Relaxed structures: Pt2In3

Films of Pt2In3 with (0001) faces were cut to different thicknesses. Each has the bulk's composition, and bare surfaces. The in-plane lattice was held at the bulk's, and all atoms relaxed.

The (0001) surface of Pt2In3 (P-3m1), 5.5 Å film, relaxed in r2SCAN (VASP):
5
Lattice="4.5668 0 0 -2.2834 3.955 0 0 0 16.892" pbc="T T F"
In 2.283 1.318 6.574
Pt 0 2.637 7.37
In 0 0 8.446
Pt 2.283 1.318 9.522
In 0 2.637 10.318

The (0001) surface of Pt2In3 (P-3m1), 5.5 Å film, relaxed in PBEsol (VASP):
5
Lattice="4.5425 0 0 -2.2713 3.934 0 0 0 16.892" pbc="T T F"
In 2.271 1.311 6.582
Pt 0 2.623 7.403
In 0 0 8.446
Pt 2.271 1.311 9.489
In 0 2.623 10.31

The (0001) surface of Pt2In3 (P-3m1), 11.1 Å film, relaxed in r2SCAN (VASP):
10
Lattice="4.5668 0 0 -2.2834 3.955 0 0 0 22.4403" pbc="T T F"
In 2.283 1.318 6.486
Pt 0 2.637 7.451
In 0 0 8.36
Pt 2.283 1.318 9.416
In 0 2.637 10.313
In 2.283 1.318 12.127
Pt 0 2.637 13.024
In 0 0 14.08
Pt 2.283 1.318 14.989
In 0 2.637 15.955

The (0001) surface of Pt2In3 (P-3m1), 11.1 Å film, relaxed in PBEsol (VASP):
10
Lattice="4.5425 0 0 -2.2713 3.934 0 0 0 22.4403" pbc="T T F"
In 2.271 1.311 6.515
Pt 0 2.623 7.492
In 0 0 8.384
Pt 2.271 1.311 9.412
In 0 2.623 10.327
In 2.271 1.311 12.113
Pt 0 2.623 13.028
In 0 0 14.057
Pt 2.271 1.311 14.948
In 0 2.623 15.925

The (0001) surface of Pt2In3 (P-3m1), 16.6 Å film, relaxed in r2SCAN (VASP):
15
Lattice="4.5668 0 0 -2.2834 3.955 0 0 0 27.9886" pbc="T T F"
In 2.283 1.318 6.478
Pt 0 2.637 7.43
In 0 0 8.341
Pt 2.283 1.318 9.381
In 0 2.637 10.315
In 2.283 1.318 12.064
Pt 0 2.637 13.08
In 0 0 13.994
Pt 2.283 1.318 14.908
In 0 2.637 15.925
In 2.283 1.318 17.673
Pt 0 2.637 18.607
In 0 0 19.648
Pt 2.283 1.318 20.559
In 0 2.637 21.511

The (0001) surface of Pt2In3 (P-3m1), 16.6 Å film, relaxed in PBEsol (VASP):
15
Lattice="4.5425 0 0 -2.2713 3.934 0 0 0 27.9886" pbc="T T F"
In 2.271 1.311 6.519
Pt 0 2.623 7.484
In 0 0 8.38
Pt 2.271 1.311 9.394
In 0 2.623 10.346
In 2.271 1.311 12.069
Pt 0 2.623 13.104
In 0 0 13.994
Pt 2.271 1.311 14.885
In 0 2.623 15.92
In 2.271 1.311 17.642
Pt 0 2.623 18.595
In 0 0 19.608
Pt 2.271 1.311 20.504
In 0 2.623 21.469
